Computed properties of In3Al4As7 (R3m)

The starting structure is that of AlAs (F-43m), with 3/7 of the Al replaced by In in one ordered arrangement.

The geometry is from HSE06 (our DFT code, 420 eV cutoff) under symmetry constraints. Values from r2SCAN (our DFT code) and the hybrid HISS+SOC (our DFT code) follow a separate relaxation.

Computing times, on virtual CPUs of a shared AMD EPYC server
Method | k-points | One run
HSE06 (our DFT code) | 4×4×4 | 98 s on 4 CPUs
r2SCAN (our DFT code) | 7×7×7 | 2.3 min on 2 CPUs
r2SCAN+rVV10+SOC (our DFT code) | 7×7×7 | 3.1 min on 6 CPUs
HISS+SOC (our DFT code) | 4×4×4 | 5.6 min on 16 CPUs
One run is the wall time to compute the 14-atom cell from scratch, at fixed geometry with those k-points, plus any analysis of its bands, orbitals and charges, which differs between methods. Semilocal runs correct the energies, forces and stresses of HSE06 (our DFT code) and HISS+SOC (our DFT code) for a coarse k-mesh, and a single run's time leaves them out.

HISS is a doubly range-separated hybrid on PBE, with exact exchange only at middle range. The HSE06 k-mesh is coarse, which can put its gap about 0.05 eV off.

The crystal is trigonal (R3m). Its primitive cell in fractional coordinates:
a, b, c = 4.144, 4.144, 23.846 Å; α, β, γ = 94.98°, 94.98°, 60°
Al 0.9989 0.9989 0.9966
Al 0.2868 0.2868 0.8604
Al 0.8574 0.8574 0.5723
Al 0.4281 0.4281 0.2844
As 0.3215 0.3215 0.9644
As 0.6095 0.6095 0.8284
As 0.8918 0.8918 0.6755
As 0.1802 0.1802 0.5405
As 0.4625 0.4625 0.3876
As 0.7509 0.7509 0.2526
As 0.0332 0.0332 0.0997
In 0.5724 0.5724 0.7171
In 0.1431 0.1431 0.4292
In 0.7138 0.7138 0.1413

Al has 4 As at 2.45 to 2.51 Å; In has 4 As at 2.59 to 2.64 Å.

At 0 K, HSE06 finds no imaginary vibration at the zone centre.

Property | HSE06 | r2SCAN | HISS+SOC
Band gap (eV) | 1.47 | 1.18 | 1.83
Formation energy (eV/atom) | −0.488 | −0.503 | n/a
Volume per atom (Å³) | 25.20 | 25.16 | 24.79
Harmonic-mean electron mass (m_e) | n/a | 0.084 | 0.103
Harmonic-mean hole mass (m_e) | n/a | 0.19 | 0.21

In HSE06 the gap is direct. SOGGA11 in the program VASP disagrees on the harmonic-mean electron mass, giving 0.301 m_e. PBEsol in our DFT code disagrees on the formation energy, giving −0.311 eV/atom.